Relaxed structures: Ru3CuAl6

In Ru3CuAl6, one Cu atom in 4 was replaced by Mn or Fe. All runs used one cell of 40 atoms, in which the atoms and the lattice relaxed.

Ru3CuAl6 (C2), relaxed in r2SCAN:
{"group": "C2", "cell": {"a": 4.342, "b": 14.381, "c": 4.341, "beta": 90.07}, "sites": [["Al", "2a", 0, 0.195, 0], ["Al", "2a", 0, 0.8053, 0], ["Al", "2a", 0, 0.9967, 0], ["Al", "2b", 0, 0.3104, 0.5], ["Al", "2b", 0, 0.4979, 0.5], ["Al", "2b", 0, 0.6946, 0.5], ["Cu", "2b", 0, 0.1013, 0.5], ["Ru", "2a", 0, 0.3965, 0], ["Ru", "2a", 0, 0.6057, 0], ["Ru", "2b", 0, 0.8966, 0.5]]}

Ru3CuAl6 (C2), relaxed in PBEsol:
{"group": "C2", "cell": {"a": 4.341, "b": 14.332, "c": 4.341, "beta": 90.06}, "sites": [["Al", "2a", 0, 0.1949, 0], ["Al", "2a", 0, 0.8053, 0], ["Al", "2a", 0, 0.9969, 0], ["Al", "2b", 0, 0.3104, 0.5], ["Al", "2b", 0, 0.4981, 0.5], ["Al", "2b", 0, 0.6944, 0.5], ["Cu", "2b", 0, 0.1012, 0.5], ["Ru", "2a", 0, 0.3967, 0], ["Ru", "2a", 0, 0.6053, 0], ["Ru", "2b", 0, 0.8968, 0.5]]}

Ru3CuAl6 (C2), relaxed in HSE06:
{"group": "C2", "cell": {"a": 4.33, "b": 14.422, "c": 4.329, "beta": 90.08}, "sites": [["Al", "2a", 0, 0.1949, 0], ["Al", "2a", 0, 0.806, 0], ["Al", "2a", 0, 0.9957, 0], ["Al", "2b", 0, 0.3117, 0.5], ["Al", "2b", 0, 0.4972, 0.5], ["Al", "2b", 0, 0.6944, 0.5], ["Cu", "2b", 0, 0.1007, 0.5], ["Ru", "2a", 0, 0.3967, 0], ["Ru", "2a", 0, 0.6063, 0], ["Ru", "2b", 0, 0.8965, 0.5]]}

Ru3CuAl6 (C2), relaxed in HISS:
{"group": "C2", "cell": {"a": 4.31, "b": 14.404, "c": 4.308, "beta": 90.06}, "sites": [["Al", "2a", 0, 0.1949, 0], ["Al", "2a", 0, 0.8062, 0], ["Al", "2a", 0, 0.9954, 0], ["Al", "2b", 0, 0.3121, 0.5], ["Al", "2b", 0, 0.497, 0.5], ["Al", "2b", 0, 0.6944, 0.5], ["Cu", "2b", 0, 0.1004, 0.5], ["Ru", "2a", 0, 0.3968, 0], ["Ru", "2a", 0, 0.6065, 0], ["Ru", "2b", 0, 0.8964, 0.5]]}

Mn substituting for Cu in Ru3CuAl6 (C2), 1 in 4, relaxed in r2SCAN:
40
Lattice="4.3359 -2.1701 7.1753 -4.3359 2.1701 7.1753 0.0038 -8.6727 0" pbc="T T T"
Ru -0.027 -6.487 1.514
Ru -0.025 -2.192 1.505
Al 0.051 -8.679 2.774
Al 0.012 -4.334 2.806
Al 2.171 -8.674 4.387
Al 0.005 -6.506 4.379
Al 2.169 -4.337 4.445
Al 0 -2.169 4.396
Al -2.183 -4.315 4.46
Al -2.15 -0.019 4.46
Ru -2.165 -6.504 5.634
Ru 2.155 -6.506 5.698
Ru 0.003 -4.333 5.679
Ru -2.166 -2.167 5.738
Ru 2.184 -2.168 5.698
Ru 0.01 -0.004 5.684
Al 2.171 -8.674 7.127
Al 2.169 -4.337 7.134
Al 0.008 -2.164 7.134
Al -4.251 -6.501 7.155
Al -0.078 -6.506 7.155
Al -2.17 -4.423 7.172
Al -2.163 0.089 7.172
Cu 2.192 -6.51 8.637
Cu -2.166 -2.167 8.628
Cu 2.147 -2.165 8.637
Mn -2.165 -6.504 8.684
Ru 0.028 -4.313 8.681
Ru 0.03 -0.017 8.689
Al -0.044 -6.498 9.949
Al -2.165 -4.383 9.941
Al -2.168 0.048 9.941
Al 2.171 -8.674 9.994
Al 2.169 -4.337 9.969
Al -0.01 -2.17 9.982
Al 0.003 -4.336 11.572
Al -0.002 0.001 11.554
Ru -0.008 -6.5 12.859
Ru 0 -2.172 12.854
Al -0.005 -4.34 14.309

Mn substituting for Cu in Ru3CuAl6 (C2), 1 in 4, relaxed in PBEsol:
40
Lattice="4.3351 -2.1688 7.1509 -4.3351 2.1688 7.1509 0.0034 -8.6684 0" pbc="T T T"
Ru -0.021 -6.486 1.505
Ru -0.019 -2.189 1.495
Al 0.045 -8.675 2.763
Al 0.011 -4.332 2.794
Al 2.171 -8.669 4.367
Al 0.002 -6.503 4.365
Al -2.184 -4.314 4.444
Al 2.169 -4.335 4.432
Al -0.002 -2.167 4.382
Al -2.148 -0.018 4.444
Ru -2.165 -6.5 5.623
Ru 0.015 -8.673 5.668
Ru 2.154 -6.503 5.679
Ru 0.002 -4.33 5.663
Ru -2.166 -2.166 5.723
Ru 2.183 -2.167 5.679
Al 2.171 -8.669 7.108
Al -4.261 -6.498 7.131
Al -0.068 -6.503 7.131
Al -2.171 -4.413 7.147
Al 2.169 -4.335 7.116
Al 0.008 -2.163 7.114
Al -2.161 0.08 7.147
Cu 2.196 -6.507 8.606
Ru 0.022 -4.313 8.646
Cu -2.166 -2.166 8.598
Cu 2.142 -2.163 8.606
Mn -2.165 -6.5 8.652
Ru 0.024 -0.015 8.656
Al -0.039 -6.495 9.914
Al -2.165 -4.378 9.908
Al 2.169 -4.335 9.927
Al -0.009 -2.169 9.945
Al -2.167 0.046 9.908
Al 2.171 -8.669 9.955
Al 0.004 -8.667 11.516
Al 0.004 -4.334 11.533
Ru -0.009 -6.497 12.819
Ru 0.001 -2.171 12.813
Al -0.005 -4.338 14.265

Mn substituting for Cu in Ru3CuAl6 (C2), 1 in 4, relaxed in HSE06:
40
Lattice="4.3207 -2.1657 7.1968 -4.3207 2.1657 7.1968 0.006 -8.6508 0" pbc="T T T"
Ru -0.039 -6.473 1.526
Ru -0.04 -2.185 1.516
Al 0.07 -8.658 2.775
Al 0.025 -4.323 2.814
Al 2.166 -8.652 4.425
Al 0.012 -6.49 4.403
Al 0.007 -2.163 4.42
Al -2.173 -4.302 4.498
Al 2.163 -4.327 4.474
Al -2.143 -0.02 4.498
Ru -2.155 -6.487 5.64
Ru 0.018 -8.656 5.702
Ru 2.149 -6.491 5.716
Ru 0.007 -4.322 5.695
Ru -2.158 -2.161 5.745
Ru 2.176 -2.163 5.716
Al 2.166 -8.652 7.132
Al 2.163 -4.327 7.138
Al 0.001 -2.16 7.141
Al -4.214 -6.484 7.167
Al -0.096 -6.489 7.167
Al -2.16 -4.429 7.192
Al -2.157 0.107 7.192
Cu -2.158 -2.161 8.645
Ru 0.05 -8.666 8.723
Mn -2.155 -6.487 8.701
Cu 2.184 -6.495 8.658
Ru 0.044 -4.303 8.713
Cu 2.141 -2.159 8.658
Al 2.166 -8.652 10.038
Al -0.06 -6.481 9.972
Al -2.157 -4.383 9.95
Al 2.163 -4.327 10.011
Al -0.02 -2.165 10.01
Al -2.16 0.06 9.95
Al -0.003 -4.325 11.617
Al -0.007 0.002 11.6
Ru -0.007 -6.483 12.899
Ru -0.002 -2.166 12.892
Al 0.003 -4.329 14.338

Mn substituting for Cu in Ru3CuAl6 (C2), 1 in 4, relaxed in HISS:
40
Lattice="4.2996 -2.1541 7.1892 -4.2996 2.1541 7.1892 0.0031 -8.6104 0" pbc="T T T"
Ru -0.052 -6.441 1.525
Ru -0.054 -2.171 1.518
Al 0.069 -8.614 2.772
Al 0.028 -4.302 2.81
Al 2.152 -8.611 4.425
Al 0.012 -6.459 4.402
Al 0.009 -2.151 4.418
Al -2.163 -4.285 4.502
Al 2.151 -4.306 4.472
Al -2.134 -0.019 4.502
Ru -2.147 -6.457 5.631
Ru 0.014 -8.614 5.698
Ru 2.138 -6.46 5.71
Ru 0.006 -4.302 5.691
Ru -2.149 -2.152 5.731
Ru 2.164 -2.152 5.71
Al 2.152 -8.611 7.114
Al 2.151 -4.306 7.12
Al -0.003 -2.151 7.128
Al -4.191 -6.455 7.157
Al -0.103 -6.459 7.157
Al -2.15 -4.411 7.185
Al -2.147 0.107 7.185
Cu 2.164 -6.463 8.645
Cu -2.149 -2.152 8.633
Cu 2.138 -2.149 8.645
Ru 0.058 -8.627 8.714
Mn -2.147 -6.457 8.691
Ru 0.056 -4.286 8.707
Al -2.148 -4.359 9.933
Al -2.15 0.055 9.933
Al 2.152 -8.611 10.037
Al -0.064 -6.454 9.962
Al 2.151 -4.306 10.014
Al -0.025 -2.156 9.999
Al -0.007 -4.306 11.607
Al -0.01 0.001 11.591
Ru -0.009 -6.454 12.887
Ru -0.003 -2.156 12.88
Al 0.006 -4.306 14.317

Fe substituting for Cu in Ru3CuAl6 (C2), 1 in 4, relaxed in r2SCAN:
40
Lattice="4.3343 -2.1658 7.1686 -4.3343 2.1658 7.1686 -0.0012 -8.6654 0" pbc="T T T"
Ru -0.004 -6.492 1.516
Ru -0.001 -2.171 1.506
Al 0.043 -8.669 2.773
Al 0.009 -4.328 2.801
Al 2.166 -8.665 4.408
Al 0.003 -6.501 4.373
Al -2.184 -4.313 4.449
Al 2.167 -4.332 4.443
Al -0.002 -2.163 4.389
Al -2.151 -0.02 4.449
Ru -2.168 -6.499 5.636
Ru 0.008 -8.669 5.681
Ru 2.153 -6.501 5.693
Ru -0.001 -4.329 5.672
Ru -2.168 -2.167 5.726
Ru 2.18 -2.164 5.693
Al 2.166 -8.665 7.135
Al -4.258 -6.498 7.144
Al -0.079 -6.501 7.144
Al 2.167 -4.332 7.135
Al 0.007 -2.166 7.128
Al -2.171 -4.42 7.159
Al -2.164 0.086 7.159
Cu 2.196 -6.501 8.632
Cu -2.168 -2.167 8.62
Cu 2.138 -2.164 8.632
Fe -2.168 -6.499 8.669
Ru 0.001 -4.328 8.674
Ru 0.003 -0.007 8.684
Al -0.045 -6.496 9.941
Al -2.167 -4.382 9.936
Al 2.167 -4.332 9.949
Al -2.169 0.049 9.936
Al 2.166 -8.665 9.973
Al -0.01 -2.171 9.97
Al -0.003 0.002 11.542
Al 0.001 -4.336 11.557
Ru -0.01 -6.496 12.849
Ru 0 -2.17 12.841
Al -0.008 -4.333 14.296

Fe substituting for Cu in Ru3CuAl6 (C2), 1 in 4, relaxed in PBEsol:
40
Lattice="4.3342 -2.1651 7.1477 -4.3342 2.1651 7.1477 -0.0004 -8.6612 0" pbc="T T T"
Ru -0.003 -6.487 1.507
Ru -0.001 -2.172 1.496
Al 0.044 -8.665 2.761
Al 0.007 -4.325 2.791
Al 2.167 -8.661 4.394
Al 0.003 -6.498 4.361
Al -2.185 -4.31 4.435
Al 2.167 -4.331 4.429
Al -0.003 -2.162 4.377
Al -2.149 -0.02 4.435
Ru -2.167 -6.496 5.621
Ru 0.009 -8.664 5.668
Ru 2.154 -6.498 5.68
Ru -0.001 -4.327 5.658
Ru -2.167 -2.165 5.715
Ru 2.18 -2.163 5.68
Al 2.167 -8.661 7.118
Al -4.261 -6.494 7.126
Al -0.074 -6.498 7.126
Al -2.171 -4.414 7.139
Al 2.167 -4.331 7.117
Al 0.007 -2.164 7.111
Al -2.163 0.083 7.139
Fe -2.167 -6.496 8.643
Cu 2.193 -6.499 8.605
Ru 0.001 -4.324 8.643
Cu -2.167 -2.165 8.594
Cu 2.14 -2.162 8.605
Ru 0.003 -0.009 8.655
Al 2.167 -8.661 9.942
Al -0.045 -6.492 9.909
Al -2.165 -4.382 9.905
Al 2.167 -4.331 9.915
Al -0.007 -2.171 9.939
Al -2.169 0.051 9.905
Al 0.002 -4.334 11.525
Al -0.003 0.002 11.508
Ru -0.01 -6.493 12.816
Ru 0 -2.169 12.806
Al -0.007 -4.332 14.258

Fe substituting for Cu in Ru3CuAl6 (C2), 1 in 4, relaxed in HSE06:
40
Lattice="4.321 -2.1611 7.1824 -4.321 2.1611 7.1824 -0.0007 -8.6459 0" pbc="T T T"
Ru -0.003 -6.484 1.526
Ru -0.001 -2.161 1.516
Al 0.053 -8.65 2.775
Al 0.02 -4.318 2.806
Al 2.16 -8.646 4.439
Al 0.004 -6.488 4.391
Al 0.003 -2.158 4.406
Al -2.174 -4.303 4.476
Al 2.16 -4.323 4.47
Al -2.147 -0.02 4.476
Ru -2.161 -6.485 5.641
Ru 2.146 -6.488 5.704
Ru 0.001 -4.319 5.68
Ru -2.161 -2.162 5.728
Ru 2.174 -2.158 5.704
Ru 0.009 -0.004 5.691
Al 2.16 -8.646 7.139
Al -4.23 -6.484 7.148
Al -0.092 -6.485 7.148
Al 2.16 -4.323 7.138
Al 0.005 -2.161 7.128
Al -2.164 -4.423 7.167
Al -2.158 0.1 7.167
Cu 2.203 -6.486 8.649
Cu -2.161 -2.162 8.627
Cu 2.118 -2.159 8.649
Ru 0.002 -8.646 8.709
Fe -2.161 -6.485 8.675
Ru 0.001 -4.323 8.698
Al -2.161 -4.381 9.945
Al -2.161 0.058 9.945
Al 2.16 -8.646 9.994
Al -0.054 -6.481 9.957
Al 2.16 -4.323 9.969
Al -0.021 -2.166 9.988
Al -0.006 -8.642 11.573
Al -0.004 -4.326 11.589
Ru -0.01 -6.48 12.873
Ru -0.002 -2.165 12.863
Al -0.006 -4.323 14.311

Fe substituting for Cu in Ru3CuAl6 (C2), 1 in 4, relaxed in HISS:
40
Lattice="4.3005 -2.1528 7.171 -4.3005 2.1528 7.171 0.0017 -8.6078 0" pbc="T T T"
Ru -0.005 -6.459 1.525
Ru -0.007 -2.149 1.516
Al 0.058 -8.611 2.771
Al 0.025 -4.3 2.8
Al 2.152 -8.608 4.438
Al 0.007 -6.459 4.387
Al 0.005 -2.149 4.402
Al -2.161 -4.286 4.477
Al 2.151 -4.304 4.467
Al -2.139 -0.017 4.477
Ru -2.149 -6.455 5.633
Ru 2.139 -6.46 5.694
Ru 0.003 -4.301 5.672
Ru -2.15 -2.152 5.713
Ru 2.163 -2.149 5.694
Ru 0.008 -0.004 5.68
Al 2.152 -8.608 7.121
Al -4.205 -6.454 7.133
Al -0.093 -6.457 7.133
Al 2.151 -4.304 7.121
Al 0.004 -2.152 7.112
Al -2.151 -4.404 7.156
Al -2.149 0.101 7.156
Cu 2.194 -6.458 8.633
Cu -2.15 -2.152 8.612
Cu 2.108 -2.151 8.633
Ru 0.008 -8.605 8.696
Fe -2.149 -6.455 8.658
Ru 0.008 -4.306 8.687
Al -0.055 -6.452 9.942
Al -2.149 -4.359 9.927
Al -2.151 0.056 9.927
Al 2.152 -8.608 9.981
Al 2.151 -4.304 9.96
Al -0.024 -2.155 9.971
Al -0.004 -4.307 11.573
Al -0.006 0.004 11.558
Ru -0.002 -2.155 12.843
Ru -0.007 -6.452 12.851
Al -0.003 -4.304 14.283
